KLiMn3O6 (C2)

This crystal was derived from NaLiMn3O6 (C2; itself made from Li2Mn3O6 by substitution) by replacing Na by K.

VASP relaxed the cell in PBEsol, with PBE PAW potentials (Li_sv, O, K_sv, Mn_pv), a 520 eV cutoff, Gaussian smearing of 0.02 eV. That geometry also served for local-orbital PBE+U (SIESTA; U = 3.5 eV on Mn 3d). A copy was also relaxed with the machine-learned potential SevenNet-0+D3(BJ).

Computing times, on virtual CPUs of a shared server
Method | k-points | One run
PBEsol (VASP) | 6×6×5 | not given
PBE+U (SIESTA) | 6×6×5 | 2.6 min on 4 CPUs
r2SCAN+rVV10 (VASP) | 6×6×5 | not given
SevenNet-0+D3(BJ) | n/a | under 1 s on 1 CPU
One run is the wall time to compute the 11-atom cell from scratch, at fixed geometry with those k-points, plus any analysis of its bands, orbitals and charges, which differs between methods.

A machine-learned potential finds that this structure, once disturbed, distorts and gains at least 26 meV per atom. The formation energy's elemental references include antiferromagnetic fcc Mn. Bulk KLiMn3O6 was computed with one antiparallel order, which can lower its symmetry. At its relaxed geometry under PBEsol, the parallel order ends about 85 meV per magnetic atom higher, and no other order was tried.

Property | Method and value
Band gap (eV) | PBEsol gives 0.03, PBE+U gives 0.51
Formation energy (eV/atom) | PBEsol gives −1.753
Spin moment per atom (μB) | PBEsol gives 0.45, PBE+U gives 0.45
Volume per atom (Å³) | PBEsol gives 11.63, SevenNet-0+D3(BJ) gives 12.30

The PBEsol gap is so narrow that the bands may be crossed or inverted.

At 0 K, SevenNet-0+D3(BJ) finds it unstable, with imaginary vibration at the zone centre (down to 172i cm⁻¹).

data_KLiMn3O6
_symmetry_space_group_name_H-M 'C2'
_symmetry_Int_Tables_number 5
_cell_length_a 5.37
_cell_length_b 8.465
_cell_length_c 5.887
_cell_angle_alpha 90
_cell_angle_beta 107.05
_cell_angle_gamma 90
loop_
_atom_site_label
_atom_site_fract_x
_atom_site_fract_y
_atom_site_fract_z
Li1 0 0.6844 0.5
O1 0.2271 0.0016 0.1649
O2 0.2095 0.3304 0.1737
O3 0.172 0.6628 0.2014
K1 0 0.3321 0.5
Mn1 0 0.4995 0
Mn2 0 0.8289 0
Mn3 0 0.1655 0